Relaxed structures: Ta15ScNb14C15

A second Sc atom was put on Nb sites at different distances from the first, in Sc-doped TaNbC. All runs used one cell of 45 atoms, in which the atoms and the lattice relaxed.

Ta15ScNb14C15 (P31m), relaxed in r2SCAN:
{"group": "P31m", "cell": {"a": 5.411, "c": 24.874}, "sites": [["C", "3c", 0, 0.3331, 0.5991], ["C", "3c", 0, 0.3333, 0.3991], ["C", "3c", 0, 0.3334, 0.1995], ["C", "3c", 0, 0.3334, 0.0001], ["C", "3c", 0, 0.3413, 0.8016], ["Nb", "2b", "1/3", "2/3", 0.7506], ["Nb", "3c", 0, 0.6662, 0.051], ["Nb", "3c", 0, 0.6665, 0.4499], ["Nb", "3c", 0, 0.6667, 0.2505], ["Nb", "3c", 0, 0.6705, 0.8513], ["Sc", "1a", 0, 0, 0.7482], ["Ta", "1a", 0, 0, 0.1499], ["Ta", "1a", 0, 0, 0.3495], ["Ta", "1a", 0, 0, 0.5488], ["Ta", "1a", 0, 0, 0.951], ["Ta", "2b", "1/3", "2/3", 0.1499], ["Ta", "2b", "1/3", "2/3", 0.3494], ["Ta", "2b", "1/3", "2/3", 0.5491], ["Ta", "2b", "1/3", "2/3", 0.95], ["Ta", "3c", 0, 0.6634, 0.6494]]}

Ta15ScNb14C15 (P31m), relaxed in PBEsol:
{"group": "P31m", "cell": {"a": 5.377, "c": 24.732}, "sites": [["C", "3c", 0, 0.3331, 0.5992], ["C", "3c", 0, 0.3333, 0.3993], ["C", "3c", 0, 0.3333, 0.1997], ["C", "3c", 0, 0.3334, 0.0002], ["C", "3c", 0, 0.3406, 0.8015], ["Nb", "2b", "1/3", "2/3", 0.7508], ["Nb", "3c", 0, 0.6663, 0.0508], ["Nb", "3c", 0, 0.6665, 0.4498], ["Nb", "3c", 0, 0.6667, 0.2503], ["Nb", "3c", 0, 0.6706, 0.8511], ["Sc", "1a", 0, 0, 0.7483], ["Ta", "1a", 0, 0, 0.1499], ["Ta", "1a", 0, 0, 0.3495], ["Ta", "1a", 0, 0, 0.5489], ["Ta", "1a", 0, 0, 0.9509], ["Ta", "2b", "1/3", "2/3", 0.1499], ["Ta", "2b", "1/3", "2/3", 0.3495], ["Ta", "2b", "1/3", "2/3", 0.5491], ["Ta", "2b", "1/3", "2/3", 0.95], ["Ta", "3c", 0, 0.6633, 0.6495]]}

Ta15Sc2Nb13C15 (Cm), close pair, relaxed in r2SCAN:
{"group": "Cm", "cell": {"a": 5.42, "b": 9.38, "c": 24.925, "beta": 90.27}, "sites": [["C", "2a", 0.1594, 0.5, 0.4015], ["C", "2a", 0.1649, 0.5, 0.601], ["C", "2a", 0.1664, 0.5, 0.2], ["C", "2a", 0.1691, 0.5, 0.7999], ["C", "2a", 0.1738, 0.5, 0.999], ["C", "4b", 0.1591, 0.1664, 0.4015], ["C", "4b", 0.1648, 0.1667, 0.601], ["C", "4b", 0.1662, 0.1762, 0.2], ["C", "4b", 0.1692, 0.1667, 0.8], ["C", "4b", 0.174, 0.1664, 0.999], ["Nb", "2a", 0.3308, 0, 0.5502], ["Nb", "2a", 0.3347, 0, 0.7493], ["Nb", "2a", 0.3396, 0, 0.9481], ["Nb", "4b", 0.3304, 0.3332, 0.5503], ["Nb", "4b", 0.3328, 0.335, 0.1498], ["Nb", "4b", 0.3348, 0.3334, 0.7492], ["Nb", "4b", 0.3393, 0.3331, 0.9484], ["Nb", "4b", 0.4997, 0.165, 0.25], ["Sc", "2a", 0.0042, 0, 0.2523], ["Sc", "2a", 0.3282, 0, 0.1477], ["Ta", "2a", 0.0032, 0, 0.8494], ["Ta", "2a", 0.0055, 0, 0.0481], ["Ta", "2a", 0.3278, 0, 0.3516], ["Ta", "2a", 0.4934, 0.5, 0.4516], ["Ta", "2a", 0.4992, 0.5, 0.6503], ["Ta", "4b", 0.0037, 0.3332, 0.8494], ["Ta", "4b", 0.0101, 0.3316, 0.0488], ["Ta", "4b", 0.3229, 0.3315, 0.351], ["Ta", "4b", 0.4937, 0.1669, 0.4513], ["Ta", "4b", 0.4992, 0.1666, 0.6505]]}

Ta15Sc2Nb13C15 (Cm), close pair, relaxed in PBEsol:
{"group": "Cm", "cell": {"a": 5.39, "b": 9.311, "c": 24.772, "beta": 90.51}, "sites": [["C", "2a", 0.1573, 0.5, 0.001], ["C", "2a", 0.1633, 0.5, 0.2001], ["C", "2a", 0.1669, 0.5, 0.8001], ["C", "2a", 0.1699, 0.5, 0.3992], ["C", "2a", 0.1758, 0.5, 0.5987], ["C", "4b", 0.1569, 0.1663, 0.001], ["C", "4b", 0.1632, 0.1667, 0.2001], ["C", "4b", 0.167, 0.1751, 0.8001], ["C", "4b", 0.17, 0.1667, 0.3992], ["C", "4b", 0.1762, 0.1664, 0.5987], ["Nb", "2a", 0.005, 0, 0.4497], ["Nb", "2a", 0.4923, 0.5, 0.0515], ["Nb", "2a", 0.4986, 0.5, 0.2505], ["Nb", "4b", 0.0012, 0.335, 0.85], ["Nb", "4b", 0.0054, 0.3332, 0.4496], ["Nb", "4b", 0.3328, 0.335, 0.7502], ["Nb", "4b", 0.4926, 0.1669, 0.0513], ["Nb", "4b", 0.4986, 0.1666, 0.2506], ["Sc", "2a", 0.0055, 0, 0.8523], ["Sc", "2a", 0.3286, 0, 0.7478], ["Ta", "2a", 0.0079, 0, 0.6485], ["Ta", "2a", 0.3252, 0, 0.9518], ["Ta", "2a", 0.3282, 0, 0.1505], ["Ta", "2a", 0.3346, 0, 0.3497], ["Ta", "2a", 0.3408, 0, 0.5486], ["Ta", "4b", 0.0133, 0.3314, 0.6491], ["Ta", "4b", 0.3199, 0.3314, 0.9511], ["Ta", "4b", 0.3278, 0.3332, 0.1505], ["Ta", "4b", 0.3347, 0.3333, 0.3496], ["Ta", "4b", 0.3405, 0.3331, 0.5488]]}

Ta15Sc2Nb13C15 (Cm), far pair, relaxed in r2SCAN:
{"group": "Cm", "cell": {"a": 5.418, "b": 9.382, "c": 24.921, "beta": 90.02}, "sites": [["C", "2a", 0.1606, 0.5, 0.3976], ["C", "2a", 0.1664, 0.5, 0], ["C", "2a", 0.1668, 0.5, 0.1991], ["C", "2a", 0.167, 0.5, 0.6], ["C", "2a", 0.1739, 0.5, 0.8021], ["C", "4b", 0.1617, 0.1707, 0.8021], ["C", "4b", 0.1663, 0.1667, 0], ["C", "4b", 0.1668, 0.1664, 0.6], ["C", "4b", 0.1669, 0.1667, 0.1991], ["C", "4b", 0.1709, 0.1701, 0.3976], ["Nb", "2a", 0.0004, 0, 0.2492], ["Nb", "2a", 0.0031, 0, 0.8516], ["Nb", "2a", 0.4993, 0.5, 0.0508], ["Nb", "4b", 0.0003, 0.3334, 0.2501], ["Nb", "4b", 0.001, 0.3332, 0.4489], ["Nb", "4b", 0.3322, 0.3332, 0.7514], ["Nb", "4b", 0.4973, 0.1647, 0.8516], ["Nb", "4b", 0.5, 0.1669, 0.0507], ["Sc", "2a", 0.0007, 0, 0.4513], ["Sc", "2a", 0.3326, 0, 0.7488], ["Ta", "2a", 0.3301, 0, 0.3488], ["Ta", "2a", 0.3329, 0, 0.9511], ["Ta", "2a", 0.3339, 0, 0.1496], ["Ta", "2a", 0.3384, 0, 0.5497], ["Ta", "2a", 0.4954, 0.5, 0.6503], ["Ta", "4b", 0.0021, 0.3313, 0.65], ["Ta", "4b", 0.3315, 0.3312, 0.55], ["Ta", "4b", 0.3329, 0.3334, 0.9502], ["Ta", "4b", 0.3333, 0.3331, 0.1496], ["Ta", "4b", 0.336, 0.3353, 0.3488]]}

Ta15Sc2Nb13C15 (Cm), far pair, relaxed in PBEsol:
{"group": "Cm", "cell": {"a": 5.385, "b": 9.321, "c": 24.766, "beta": 90.06}, "sites": [["C", "2a", 0.1605, 0.5, 0.1981], ["C", "2a", 0.1664, 0.5, 0.8007], ["C", "2a", 0.1666, 0.5, 0.4], ["C", "2a", 0.167, 0.5, 0.9998], ["C", "2a", 0.1718, 0.5, 0.6021], ["C", "4b", 0.1622, 0.1699, 0.6021], ["C", "4b", 0.1663, 0.1668, 0.8007], ["C", "4b", 0.1668, 0.1662, 0.4], ["C", "4b", 0.167, 0.1667, 0.9998], ["C", "4b", 0.1715, 0.1704, 0.1981], ["Nb", "2a", 0.3302, 0, 0.1486], ["Nb", "2a", 0.3327, 0, 0.7509], ["Nb", "2a", 0.3339, 0, 0.9494], ["Nb", "4b", 0.0015, 0.3332, 0.2486], ["Nb", "4b", 0.3318, 0.3332, 0.5512], ["Nb", "4b", 0.3328, 0.3334, 0.7501], ["Nb", "4b", 0.3333, 0.3331, 0.9494], ["Nb", "4b", 0.3363, 0.3353, 0.1486], ["Sc", "2a", 0.0012, 0, 0.2511], ["Sc", "2a", 0.3321, 0, 0.5487], ["Ta", "2a", 0.0006, 0, 0.0489], ["Ta", "2a", 0.003, 0, 0.6512], ["Ta", "2a", 0.3382, 0, 0.3498], ["Ta", "2a", 0.4951, 0.5, 0.4502], ["Ta", "2a", 0.4995, 0.5, 0.8504], ["Ta", "4b", 0, 0.3332, 0.8504], ["Ta", "4b", 0.0005, 0.3334, 0.0498], ["Ta", "4b", 0.0025, 0.3311, 0.45], ["Ta", "4b", 0.3311, 0.3312, 0.35], ["Ta", "4b", 0.497, 0.1647, 0.6512]]}
